Relaxed structures: Hf2Nb2WC5

In Hf2Nb2WC5, one C atom in 20 (next to 3 Hf and 3 W) was replaced by B, N or O. All runs used one cell of 40 atoms, in which the atoms and the lattice relaxed.

Hf2Nb2WC5 (R3m), relaxed in r2SCAN+D3(BJ)-ATM:
{"group": "R3m", "cell": {"a": 3.189, "c": 38.945}, "sites": [["C", "3a", 0, 0, 0.0022], ["C", "3a", 0, 0, 0.1962], ["C", "3a", 0, 0, 0.4017], ["C", "3a", 0, 0, 0.5992], ["C", "3a", 0, 0, 0.8008], ["Hf", "3a", 0, 0, 0.3008], ["Hf", "3a", 0, 0, 0.8981], ["Nb", "3a", 0, 0, 0.1008], ["Nb", "3a", 0, 0, 0.7019], ["W", "3a", 0, 0, 0.4984]]}

B substituting for C (next to 3 Hf and 3 W) in Hf2Nb2WC5 (R3m), 1 in 20, relaxed in r2SCAN:
{"group": "R3m", "cell": {"a": 6.397, "c": 39.119}, "sites": [["B", "3a", 0, 0, 0.695], ["C", "3a", 0, 0, 0.0996], ["C", "3a", 0, 0, 0.2998], ["C", "3a", 0, 0, 0.5022], ["C", "3a", 0, 0, 0.9017], ["C", "9b", 0.0004, 0.5002, 0.5023], ["C", "9b", 0.0006, 0.5003, 0.0995], ["C", "9b", 0.1668, 0.3335, 0.0299], ["C", "9b", 0.1676, 0.3353, 0.6341], ["C", "9b", 0.1678, 0.3356, 0.2348], ["Hf", "3a", 0, 0, 0.3988], ["Hf", "3a", 0, 0, 0.8008], ["Hf", "9b", 0.1667, 0.3335, 0.1342], ["Hf", "9b", 0.1677, 0.3353, 0.7315], ["Nb", "3a", 0, 0, 0.2017], ["Nb", "3a", 0, 0, 0.6018], ["Nb", "9b", 0.0018, 0.5009, 0.202], ["Nb", "9b", 0.1698, 0.3396, 0.9336], ["W", "3a", 0, 0, 0.9974], ["W", "9b", 0.0151, 0.5075, 0.9984]]}

B substituting for C (next to 3 Hf and 3 W) in Hf2Nb2WC5 (R3m), 1 in 20, relaxed in PBEsol:
{"group": "R3m", "cell": {"a": 6.355, "c": 38.87}, "sites": [["B", "3a", 0, 0, 0.3042], ["C", "3a", 0, 0, 0.0987], ["C", "3a", 0, 0, 0.4975], ["C", "3a", 0, 0, 0.6996], ["C", "3a", 0, 0, 0.9004], ["C", "9b", 0.0001, 0.5, 0.6993], ["C", "9b", 0.0001, 0.5001, 0.3038], ["C", "9b", 0.0003, 0.5002, 0.0985], ["C", "9b", 0.1668, 0.3335, 0.8309], ["C", "9b", 0.1671, 0.3342, 0.2339], ["Hf", "3a", 0, 0, 0.1992], ["Hf", "3a", 0, 0, 0.6017], ["Hf", "9b", 0.0004, 0.5002, 0.199], ["Hf", "9b", 0.0028, 0.5014, 0.6015], ["Nb", "3a", 0, 0, 0.3993], ["Nb", "3a", 0, 0, 0.7979], ["Nb", "9b", 0, 0.5, 0.7981], ["Nb", "9b", 0.1676, 0.3351, 0.7327], ["W", "3a", 0, 0, 0.0019], ["W", "9b", 0.1686, 0.3371, 0.3354]]}

B substituting for C (next to 3 Hf and 3 W) in Hf2Nb2WC5 (R3m), 1 in 20, relaxed in r2SCAN+D3(BJ)-ATM:
{"group": "R3m", "cell": {"a": 6.385, "c": 39.048}, "sites": [["B", "3a", 0, 0, 0.1949], ["C", "3a", 0, 0, 0.0022], ["C", "3a", 0, 0, 0.4018], ["C", "3a", 0, 0, 0.5996], ["C", "3a", 0, 0, 0.7998], ["C", "9b", 0.0005, 0.5002, 0.0023], ["C", "9b", 0.0006, 0.5003, 0.5995], ["C", "9b", 0.1667, 0.3334, 0.5299], ["C", "9b", 0.1676, 0.3352, 0.1341], ["C", "9b", 0.1679, 0.3358, 0.7348], ["Hf", "3a", 0, 0, 0.3008], ["Hf", "3a", 0, 0, 0.8988], ["Hf", "9b", 0.1667, 0.3334, 0.6342], ["Hf", "9b", 0.1676, 0.3352, 0.2315], ["Nb", "3a", 0, 0, 0.1016], ["Nb", "3a", 0, 0, 0.7018], ["Nb", "9b", 0.0017, 0.5008, 0.702], ["Nb", "9b", 0.1697, 0.3395, 0.4337], ["W", "3a", 0, 0, 0.4975], ["W", "9b", 0.0154, 0.5077, 0.4984]]}

N substituting for C (next to 3 Hf and 3 W) in Hf2Nb2WC5 (R3m), 1 in 20, relaxed in r2SCAN:
{"group": "R3m", "cell": {"a": 6.389, "c": 39.062}, "sites": [["C", "3a", 0, 0, 0.098], ["C", "3a", 0, 0, 0.498], ["C", "3a", 0, 0, 0.7017], ["C", "3a", 0, 0, 0.9012], ["C", "9b", 0, 0.5, 0.6985], ["C", "9b", 0.0002, 0.5001, 0.498], ["C", "9b", 0.002, 0.501, 0.9009], ["C", "9b", 0.0031, 0.5015, 0.0983], ["C", "9b", 0.1669, 0.3338, 0.6361], ["Hf", "3a", 0, 0, 0.1994], ["Hf", "3a", 0, 0, 0.6005], ["Hf", "9b", 0.0007, 0.5004, 0.6021], ["Hf", "9b", 0.167, 0.3339, 0.5324], ["N", "3a", 0, 0, 0.3044], ["Nb", "3a", 0, 0, 0.3968], ["Nb", "3a", 0, 0, 0.7987], ["Nb", "9b", 0.0033, 0.5016, 0.4006], ["Nb", "9b", 0.1672, 0.3343, 0.1316], ["W", "3a", 0, 0, 0.0031], ["W", "9b", 0.184, 0.3679, 0.3343]]}

N substituting for C (next to 3 Hf and 3 W) in Hf2Nb2WC5 (R3m), 1 in 20, relaxed in PBEsol:
{"group": "R3m", "cell": {"a": 6.345, "c": 38.793}, "sites": [["C", "3a", 0, 0, 0.2013], ["C", "3a", 0, 0, 0.4012], ["C", "3a", 0, 0, 0.5979], ["C", "3a", 0, 0, 0.9978], ["C", "9b", 0.0001, 0.5, 0.9978], ["C", "9b", 0.0018, 0.5009, 0.4009], ["C", "9b", 0.0026, 0.5013, 0.5984], ["C", "9b", 0.1672, 0.3345, 0.1363], ["C", "9b", 0.1672, 0.3345, 0.532], ["Hf", "3a", 0, 0, 0.1011], ["Hf", "3a", 0, 0, 0.6994], ["Hf", "9b", 0.0008, 0.5004, 0.102], ["Hf", "9b", 0.1669, 0.3337, 0.0324], ["N", "3a", 0, 0, 0.8052], ["Nb", "3a", 0, 0, 0.2982], ["Nb", "3a", 0, 0, 0.8981], ["Nb", "9b", 0.0025, 0.5012, 0.8999], ["Nb", "9b", 0.167, 0.3339, 0.6316], ["W", "3a", 0, 0, 0.502], ["W", "9b", 0.1805, 0.361, 0.8347]]}

N substituting for C (next to 3 Hf and 3 W) in Hf2Nb2WC5 (R3m), 1 in 20, relaxed in r2SCAN+D3(BJ)-ATM:
{"group": "R3m", "cell": {"a": 6.376, "c": 38.985}, "sites": [["C", "3a", 0, 0, 0.098], ["C", "3a", 0, 0, 0.498], ["C", "3a", 0, 0, 0.7017], ["C", "3a", 0, 0, 0.9012], ["C", "9b", 0.0001, 0.5001, 0.4979], ["C", "9b", 0.002, 0.501, 0.9009], ["C", "9b", 0.003, 0.5015, 0.0984], ["C", "9b", 0.1668, 0.3336, 0.0318], ["C", "9b", 0.167, 0.3339, 0.6361], ["Hf", "3a", 0, 0, 0.1994], ["Hf", "3a", 0, 0, 0.6006], ["Hf", "9b", 0.0007, 0.5003, 0.6021], ["Hf", "9b", 0.167, 0.3339, 0.5324], ["N", "3a", 0, 0, 0.3045], ["Nb", "3a", 0, 0, 0.397], ["Nb", "3a", 0, 0, 0.7986], ["Nb", "9b", 0.0031, 0.5016, 0.4004], ["Nb", "9b", 0.1672, 0.3343, 0.1316], ["W", "3a", 0, 0, 0.0029], ["W", "9b", 0.1835, 0.3671, 0.3344]]}

O substituting for C (next to 3 Hf and 3 W) in Hf2Nb2WC5 (R3m), 1 in 20, relaxed in r2SCAN:
{"group": "R3m", "cell": {"a": 6.405, "c": 39.016}, "sites": [["C", "3a", 0, 0, 0.0985], ["C", "3a", 0, 0, 0.2973], ["C", "3a", 0, 0, 0.5023], ["C", "3a", 0, 0, 0.9013], ["C", "9b", 0.0044, 0.5022, 0.302], ["C", "9b", 0.1672, 0.3343, 0.8353], ["C", "9b", 0.1674, 0.3347, 0.0306], ["C", "9b", 0.1677, 0.3353, 0.235], ["C", "9b", 0.1679, 0.3358, 0.4323], ["Hf", "3a", 0, 0, 0.3995], ["Hf", "3a", 0, 0, 0.8005], ["Hf", "9b", 0.1667, 0.3333, 0.1347], ["Hf", "9b", 0.1692, 0.3384, 0.7319], ["Nb", "3a", 0, 0, 0.2014], ["Nb", "3a", 0, 0, 0.6041], ["Nb", "9b", 0.0067, 0.5034, 0.599], ["Nb", "9b", 0.1679, 0.3359, 0.535], ["O", "3a", 0, 0, 0.6978], ["W", "3a", 0, 0, 0.9961], ["W", "9b", 0.0429, 0.5215, 0.9979]]}

O substituting for C (next to 3 Hf and 3 W) in Hf2Nb2WC5 (R3m), 1 in 20, relaxed in PBEsol:
{"group": "R3m", "cell": {"a": 6.36, "c": 38.753}, "sites": [["C", "3a", 0, 0, 0.2023], ["C", "3a", 0, 0, 0.4013], ["C", "3a", 0, 0, 0.5984], ["C", "3a", 0, 0, 0.9975], ["C", "9b", 0.0005, 0.5002, 0.8029], ["C", "9b", 0.0007, 0.5003, 0.9978], ["C", "9b", 0.0022, 0.5011, 0.5983], ["C", "9b", 0.0023, 0.5011, 0.401], ["C", "9b", 0.1688, 0.3377, 0.5315], ["Hf", "3a", 0, 0, 0.101], ["Hf", "3a", 0, 0, 0.6995], ["Hf", "9b", 0.0001, 0.5001, 0.6988], ["Hf", "9b", 0.0051, 0.5026, 0.1013], ["Nb", "3a", 0, 0, 0.2982], ["Nb", "3a", 0, 0, 0.8972], ["Nb", "9b", 0.0017, 0.5008, 0.2984], ["Nb", "9b", 0.1694, 0.3387, 0.2336], ["O", "3a", 0, 0, 0.8036], ["W", "3a", 0, 0, 0.5026], ["W", "9b", 0.1854, 0.3707, 0.8358]]}

O substituting for C (next to 3 Hf and 3 W) in Hf2Nb2WC5 (R3m), 1 in 20, relaxed in r2SCAN+D3(BJ)-ATM:
{"group": "R3m", "cell": {"a": 6.392, "c": 38.94}, "sites": [["C", "3a", 0, 0, 0.0986], ["C", "3a", 0, 0, 0.2973], ["C", "3a", 0, 0, 0.5023], ["C", "3a", 0, 0, 0.9014], ["C", "9b", 0.0045, 0.5023, 0.302], ["C", "9b", 0.1671, 0.3343, 0.8353], ["C", "9b", 0.1672, 0.3345, 0.0306], ["C", "9b", 0.1677, 0.3354, 0.235], ["C", "9b", 0.1679, 0.3358, 0.4323], ["Hf", "3a", 0, 0, 0.3995], ["Hf", "3a", 0, 0, 0.8005], ["Hf", "9b", 0.1667, 0.3334, 0.1347], ["Hf", "9b", 0.1692, 0.3384, 0.7319], ["Nb", "3a", 0, 0, 0.2015], ["Nb", "3a", 0, 0, 0.6039], ["Nb", "9b", 0.0067, 0.5033, 0.5991], ["Nb", "9b", 0.1679, 0.3358, 0.535], ["O", "3a", 0, 0, 0.6975], ["W", "3a", 0, 0, 0.9963], ["W", "9b", 0.0421, 0.521, 0.9978]]}
